Relaxed structures: TaNbP2

In TaNbP2, one Nb atom in 9 (site 1 of 3) was replaced by Zr, Hf or W. All runs used one cell of 36 atoms, in which the atoms and the lattice relaxed.

TaNbP2 (Cm), relaxed in r2SCAN:
{"group": "Cm", "cell": {"a": 15.181, "b": 3.33, "c": 10.001, "beta": 131.2}, "sites": [["Nb", "2a", 0.0001, 0.5, 0.8334], ["Nb", "2a", 0.0006, 0.5, 0.1676], ["Nb", "2a", 0.2498, 0.5, 0.9167], ["P", "2a", 0.1666, 0, 0.6662], ["P", "2a", 0.1674, 0, 0.0013], ["P", "2a", 0.168, 0, 0.3345], ["P", "2a", 0.4169, 0.5, 0.9169], ["P", "2a", 0.417, 0.5, 0.5834], ["P", "2a", 0.4171, 0.5, 0.2507], ["Ta", "2a", 0.2504, 0.5, 0.5835], ["Ta", "2a", 0.2506, 0.5, 0.2505], ["Ta", "2a", 0.4999, 0, 0.4996]]}

Zr substituting for Nb (site 1 of 3) in TaNbP2 (Cm), 1 in 9, relaxed in r2SCAN:
36
Lattice="-1.008 5.0015 -7.5515 -1.008 -5.0015 -7.5515 -7.6213 5.0015 0.0004" pbc="T T T"
Nb -3.116 1.665 -13.841
Ta -7.468 3.343 -13.214
P -9.287 5.001 -12.583
Ta -5.324 1.664 -11.325
Ta -5.343 5.001 -11.322
Nb -2.066 -1.67 -10.705
Nb -2.066 1.67 -10.705
P -7.148 3.328 -10.695
P -3.886 0 -10.063
P -3.924 3.308 -10.049
Nb -7.512 1.672 -8.8
Nb -7.518 5.001 -8.806
Nb -7.512 8.33 -8.8
Ta -4.269 -1.658 -8.17
P -1.725 -1.673 -8.189
Ta -4.269 1.658 -8.17
P -1.725 1.673 -8.189
Ta -4.272 5.001 -8.165
P -1.73 5.001 -8.143
P -6.081 0 -7.543
P -6.077 3.328 -7.539
P -6.077 6.675 -7.539
Nb -2.108 0 -6.308
Nb -2.108 3.337 -6.289
P -3.924 -1.658 -5.653
Ta -6.46 1.658 -5.662
P -3.924 1.658 -5.653
Ta -6.456 5.001 -5.666
P -3.926 5.001 -5.656
P -8.268 3.308 -5.072
P -8.268 6.695 -5.072
Ta -4.316 3.337 -3.774
Zr -1.061 0 -3.154
P -6.098 5.001 -3.154
P -6.14 1.673 -3.143
P -2.916 1.693 -2.497

Zr substituting for Nb (site 1 of 3) in TaNbP2 (Cm), 1 in 9, relaxed in PBEsol:
36
Lattice="-0.9718 4.9747 -7.4859 -0.9718 -4.9747 -7.4859 -7.5508 4.9747 0.0276" pbc="T T T"
Nb -3.04 1.656 -13.718
Ta -7.354 3.326 -13.08
P -9.158 4.975 -12.443
Ta -5.236 1.656 -11.216
Ta -5.256 4.975 -11.209
Nb -2.012 -1.661 -10.611
Nb -2.012 1.661 -10.611
P -7.045 3.309 -10.577
P -7.045 6.64 -10.577
P -3.808 0 -9.966
P -3.844 3.293 -9.951
Nb -7.414 1.662 -8.702
Nb -7.421 4.975 -8.709
Nb -7.414 8.288 -8.702
P -1.675 -1.665 -8.114
Ta -4.201 -1.649 -8.09
Ta -4.201 1.649 -8.09
P -1.675 1.665 -8.114
Ta -4.203 4.975 -8.086
P -1.678 4.975 -8.07
P -5.998 0 -7.46
P -5.994 3.311 -7.457
P -5.994 6.638 -7.457
Nb -2.066 0 -6.252
Nb -2.069 3.319 -6.232
P -3.862 -1.648 -5.591
Ta -6.383 1.649 -5.594
P -3.862 1.648 -5.591
Ta -6.38 4.975 -5.597
P -3.865 4.975 -5.595
P -8.176 3.293 -4.996
P -8.176 6.657 -4.996
Ta -4.265 3.319 -3.73
Zr -1.042 0 -3.125
P -6.033 4.975 -3.099
P -2.873 1.682 -2.465

Hf substituting for Nb (site 1 of 3) in TaNbP2 (Cm), 1 in 9, relaxed in r2SCAN:
36
Lattice="-1.0063 4.9981 -7.5457 -1.0063 -4.9981 -7.5457 -7.615 4.9981 0.0013" pbc="T T T"
Nb -3.111 1.664 -13.831
Ta -7.462 3.34 -13.202
P -9.278 4.998 -12.571
Ta -5.319 1.663 -11.314
Ta -5.332 4.998 -11.314
Nb -2.061 -1.672 -10.694
Nb -2.061 1.672 -10.694
P -7.138 3.328 -10.685
P -3.88 0 -10.055
P -3.911 3.311 -10.044
Nb -7.508 1.672 -8.795
Nb -7.511 4.998 -8.798
Nb -7.508 8.324 -8.795
Ta -4.264 -1.658 -8.165
P -1.722 -1.67 -8.18
Ta -4.264 1.658 -8.165
P -1.722 1.67 -8.18
Ta -4.268 4.998 -8.159
P -1.732 4.998 -8.149
P -6.076 0 -7.538
P -6.072 3.326 -7.534
P -6.072 6.67 -7.533
Nb -2.106 0 -6.297
Nb -2.105 3.334 -6.285
Ta -6.456 1.658 -5.656
Ta -6.451 4.998 -5.661
P -3.923 4.998 -5.651
P -3.922 -1.659 -5.649
P -3.922 1.659 -5.649
P -8.264 3.31 -5.058
P -8.264 6.686 -5.058
Ta -4.313 3.335 -3.769
Hf -1.062 0 -3.153
P -6.105 4.998 -3.153
P -6.132 1.67 -3.14
P -2.905 1.687 -2.498

Hf substituting for Nb (site 1 of 3) in TaNbP2 (Cm), 1 in 9, relaxed in PBEsol:
36
Lattice="-0.9704 4.9716 -7.4813 -0.9704 -4.9716 -7.4813 -7.5458 4.9716 0.0283" pbc="T T T"
Nb -3.036 1.655 -13.71
Ta -7.35 3.322 -13.071
P -9.151 4.972 -12.433
Ta -5.232 1.655 -11.207
Ta -5.246 4.972 -11.204
Nb -2.008 -1.663 -10.603
Nb -2.008 1.663 -10.603
P -7.037 3.309 -10.569
P -7.037 6.634 -10.569
P -3.803 0 -9.96
P -3.834 3.295 -9.948
Nb -7.411 1.661 -8.698
Nb -7.415 4.972 -8.703
Nb -7.411 8.282 -8.698
P -1.673 -1.662 -8.106
Ta -4.197 -1.649 -8.086
Ta -4.197 1.649 -8.086
P -1.673 1.662 -8.106
Ta -4.201 4.972 -8.081
P -1.68 4.972 -8.076
P -5.994 0 -7.455
P -5.99 3.308 -7.452
P -5.99 6.635 -7.452
Nb -2.065 0 -6.243
Nb -2.065 3.316 -6.229
P -3.86 -1.649 -5.588
Ta -6.38 1.649 -5.59
P -3.86 1.649 -5.588
Ta -6.376 4.972 -5.593
P -3.862 4.972 -5.591
P -8.172 3.295 -4.985
P -8.172 6.649 -4.985
Ta -4.262 3.317 -3.726
Hf -1.043 0 -3.125
P -6.039 4.972 -3.099
P -2.864 1.677 -2.466

W substituting for Nb (site 1 of 3) in TaNbP2 (Cm), 1 in 9, relaxed in r2SCAN:
36
Lattice="-0.9978 4.9893 -7.5044 -0.9978 -4.9893 -7.5044 -7.5697 4.9893 0.0038" pbc="T T T"
Ta -7.424 3.321 -13.12
P -4.905 3.32 -13.131
P -9.229 4.989 -12.502
Ta -5.287 1.667 -11.257
Nb -2.041 -1.662 -10.631
Nb -2.041 1.662 -10.631
P -7.078 3.332 -10.627
P -3.857 0 -10.008
P -3.833 3.344 -10.014
Nb -7.471 1.66 -8.755
Nb -7.465 4.989 -8.749
Ta -4.229 -1.669 -8.13
P -1.708 -1.658 -8.12
Ta -4.229 1.669 -8.13
P -1.708 1.658 -8.12
Ta -4.23 4.989 -8.132
P -6.031 0 -7.488
P -6.035 3.329 -7.491
P -6.035 6.649 -7.491
Nb -2.096 -3.323 -6.255
Nb -2.096 3.323 -6.255
Nb -2.094 0 -6.24
Ta -6.427 1.669 -5.616
P -3.907 1.669 -5.627
Ta -6.429 4.989 -5.616
P -3.905 4.989 -5.624
P -0.666 -1.645 -4.976
P -0.666 1.645 -4.976
Ta -4.275 0 -3.754
Ta -4.289 3.323 -3.753
W -1.042 0 -3.127
P -6.08 1.657 -3.122
P -6.108 4.989 -3.116
P -2.835 1.645 -2.51
Nb -6.473 3.329 -1.25
P -0.708 0 -0.646

W substituting for Nb (site 1 of 3) in TaNbP2 (Cm), 1 in 9, relaxed in PBEsol:
36
Lattice="-0.9635 4.9639 -7.4428 -0.9635 -4.9639 -7.4428 -7.504 4.9639 0.0297" pbc="T T T"
Ta -7.319 3.304 -12.996
P -4.813 3.303 -13.013
P -9.107 4.964 -12.369
Ta -5.204 1.658 -11.153
Nb -1.987 -1.653 -10.541
Nb -1.987 1.653 -10.541
P -6.98 3.316 -10.515
P -6.98 6.612 -10.515
P -3.781 0 -9.916
P -3.761 3.324 -9.921
Nb -7.38 1.653 -8.664
Nb -7.373 4.964 -8.657
Ta -4.167 -1.66 -8.055
Ta -4.167 1.66 -8.055
Ta -4.168 4.964 -8.056
P -1.661 -1.649 -8.048
P -1.661 1.649 -8.048
P -5.955 0 -7.411
P -5.958 3.312 -7.413
P -5.958 6.616 -7.413
Nb -2.058 -3.307 -6.201
Nb -2.058 0 -6.186
Nb -2.058 3.307 -6.201
Ta -6.356 1.66 -5.553
P -3.85 1.661 -5.57
Ta -6.357 4.964 -5.555
P -3.847 4.964 -5.566
P -0.644 -1.639 -4.935
P -0.644 1.639 -4.935
Ta -4.226 0 -3.713
Ta -4.24 3.306 -3.711
W -1.024 0 -3.1
P -6.04 4.964 -3.068
P -2.798 1.639 -2.478
Nb -6.416 3.311 -1.221
P -0.696 0 -0.632
